Relaxed structures: Sr3PtSn3

One point defect at a time was put into Sr3PtSn3: Sr vacancy (15-fold site); N interstitial. The perfect cell has 28 atoms. Its lattice was held, and the atoms relaxed.

A neutral Sr vacancy (15-fold site) in Sr3PtSn3 (P-1), 28-atom cell, relaxed in r2SCAN:
27
Lattice="5.9164 2.4127 -0.0011 -5.916 7.2372 0.0012 0.535 2.4127 14.8849" pbc="T T T"
Sn 0.952 2.418 1.165
Sr 4.367 2.413 1.177
Sr -1.54 4.84 1.223
Sn 0.989 7.25 1.211
Sn -0.817 2.329 3.571
Sr 1.682 4.751 3.56
Sn -0.719 7.341 3.613
Sr -4.181 7.356 3.601
Sr -1.75 4.832 5.709
Pt 0.795 7.159 5.836
Pt 0.55 2.514 5.891
Sn 0.832 9.642 6.749
Sn 1.585 4.828 6.9
Sn 4.766 4.778 8.039
Sn -0.964 7.239 7.989
Sr 2.335 2.297 8.945
Pt -0.245 4.787 9.05
Sr 2.345 7.317 9.102
Pt -0.31 9.631 9.177
Sn 1.393 4.808 11.233
Sn 1.386 9.665 11.335
Sr 4.87 4.822 11.368
Sr -1.037 7.236 11.365
Sn -0.305 4.827 13.711
Sr 2.199 7.238 13.693
Sr -3.709 9.66 13.687
Sn -0.291 9.655 13.754

A neutral Sr vacancy (15-fold site) in Sr3PtSn3 (P-1), 28-atom cell, relaxed in PBEsol:
27
Lattice="5.8487 2.3868 -0.0014 -5.8473 7.157 0.0004 0.529 2.3846 14.7401" pbc="T T T"
Sn 0.919 2.381 1.159
Sr 4.29 2.382 1.158
Sr -1.546 4.784 1.229
Sn 0.964 7.171 1.201
Sr 1.644 4.693 3.533
Sn -0.836 2.266 3.571
Sr -4.136 7.27 3.561
Sn -0.728 7.285 3.601
Sr -1.729 4.781 5.657
Pt 0.608 2.47 5.817
Pt 0.823 7.087 5.772
Sn 1.06 9.541 6.739
Sn 1.593 4.763 6.845
Sn 4.717 4.709 7.918
Sn -0.984 7.193 7.868
Sr 2.31 2.299 8.909
Pt -0.268 4.747 8.934
Sr 2.316 7.222 9.02
Pt -0.301 9.531 9.073
Sn 1.36 4.758 11.118
Sr 4.791 4.77 11.236
Sr -1.042 7.157 11.227
Sn 1.366 9.558 11.219
Sr -3.682 9.55 13.548
Sn -0.331 4.775 13.573
Sr 2.155 7.156 13.565
Sn -0.315 9.542 13.614

A neutral N interstitial in Sr3PtSn3 (P-1), 28-atom cell, relaxed in r2SCAN:
29
Lattice="5.9164 2.4127 -0.0011 -5.916 7.2372 0.0012 0.535 2.4127 14.8849" pbc="T T T"
Sr 4.224 2.428 1.026
Sn 0.881 7.192 1.147
Sn 0.863 2.364 1.273
Sr -1.641 4.803 1.26
Sr 1.571 4.77 3.537
Sr -4.352 7.204 3.524
Sn -0.888 2.367 3.613
Sn -0.84 7.203 3.572
Sr -1.824 4.777 5.742
Sr -1.814 9.614 5.743
Pt 0.756 7.205 5.828
Pt 0.725 2.367 5.88
Sn 1.496 4.786 6.871
Sn -4.386 7.194 6.871
Sn -1.06 7.206 7.973
Sn 4.854 4.773 8.078
Pt -0.321 4.797 8.991
Pt -0.26 9.595 9.042
Sr 2.275 2.369 9.146
Sr 2.282 7.198 9.13
Sn 1.308 4.777 11.193
Sr -1.097 7.223 11.293
Sn 1.323 9.614 11.306
Sr 4.744 4.847 11.53
Sn -0.328 5.008 13.71
N 4.319 5.805 13.732
Sr 2.254 7.051 13.697
Sn -0.323 9.479 13.71
Sr -3.782 9.684 13.688

A neutral N interstitial in Sr3PtSn3 (P-1), 28-atom cell, relaxed in PBEsol:
29
Lattice="5.8487 2.3868 -0.0014 -5.8473 7.157 0.0004 0.529 2.3846 14.7401" pbc="T T T"
Sr 4.183 2.395 1.026
Sn 0.881 7.114 1.135
Sn 0.865 2.342 1.261
Sr -1.625 4.752 1.254
Sr 1.557 4.722 3.511
Sr -4.293 7.124 3.497
Sn -0.835 7.128 3.539
Sn -0.882 2.34 3.578
Sr -1.8 4.725 5.682
Sr -1.795 9.51 5.683
Pt 0.718 2.344 5.816
Pt 0.756 7.125 5.764
Sn 1.502 4.735 6.818
Sn -4.319 7.117 6.812
Sn -1.065 7.128 7.882
Sn 4.772 4.722 7.986
Pt -0.326 4.746 8.911
Sr 2.256 7.124 9.043
Pt -0.262 9.488 8.957
Sr 2.246 2.34 9.059
Sn 1.301 4.726 11.081
Sr -1.093 7.143 11.173
Sn 1.314 9.507 11.196
Sr 4.693 4.787 11.402
Sn -0.327 4.957 13.577
N 4.268 5.707 13.596
Sr 2.233 6.97 13.561
Sn -0.332 9.366 13.578
Sr -3.742 9.582 13.552
